Mg2Sc2Ti (I4/mmm)

Mg2Sc2Ti was modelled from Mg2Sc2Zr (I4/mmm) by replacing Zr by Ti.

Structure relaxed by r2SCAN in the program VASP. Also run on that structure: the hybrid HSE06 (VASP). Relaxed separately: PBEsol (VASP) and the machine-learned potential PET-OMAD-S.

Computing times, on virtual CPUs of a shared Intel Xeon server
Method | k-points | One run
r2SCAN (VASP) | 13×13×13 | not given
PBEsol (VASP) | 13×13×13 | not given
TPSS (VASP) | 13×13×13 | not given
MVS (VASP) | 13×13×13 | not given
HSE06 (VASP) | 10×10×10 | not given
PET-OMAD-S | n/a | under 1 s on 1 CPU
PBEsol+DMFT (w2dynamics) | 12×12×12 | 4.7 min on 8 CPUs
One run is the wall time to compute the 5-atom cell from scratch, at fixed geometry with those k-points, plus any analysis of its bands, orbitals and charges, which differs between methods. HSE06 (VASP) takes its exact exchange from every second k-point along each axis. DMFT's k-points and times are for primitive cells, which can have fewer atoms, and one run covers its bands and all the iterations of its loop.

HSE06 tends to make a metal's bands too wide and its moments too large, so a GGA is often nearer to measurement. The density of states is a broadened average over interpolated bands, and can be 20% or more from the value at the Fermi level itself. The k-mesh alone can make changes of about 3% in the density of states, so its trend here is hardly resolved.

Property | r2SCAN | HSE06 | PBEsol | PET-OMAD-S
Formation energy (eV/atom) | −0.015 | n/a | −0.011 | 0.003
Volume per atom (Å³) | 22.07 | n/a | 21.42 | 21.52
Bulk modulus (GPa) | n/a | n/a | 56 | 50
Density of states at E_F (states/eV per atom) | 0.71 | 0.38 | 0.87 | n/a
Shear modulus (GPa) | n/a | n/a | 34 | 25
Debye temperature from elasticity (K) | n/a | n/a | 411 | 349
Highest phonon at Γ (cm⁻¹) | n/a | n/a | 252 | 234

It has no band gap in r2SCAN, and the states at the Fermi level are mainly Sc d and Ti d. It has none in HSE06 either. Dynamical mean-field theory (PBEsol+DMFT in w2dynamics; U = 3.7 eV and J = 0.57 eV on Ti d) describes the paramagnet at 600 K. Such results depend on U and J. The paramagnet is a Fermi liquid. It has a mass enhancement of 1.1 and no large unscreened d moment.

At 0 K, PBEsol finds no imaginary vibration at the zone centre.

The crystal is tetragonal (I4/mmm). Its primitive cell in extended XYZ format, in Å:
5
Lattice="0 2.262 2.262 0 2.262 -2.262 -10.7825 -2.262 0" pbc="T T T"
Mg -6.452 2.262 0
Mg -4.33 0 0
Sc -2.009 2.262 0
Sc -8.773 0 0
Ti 0 0 0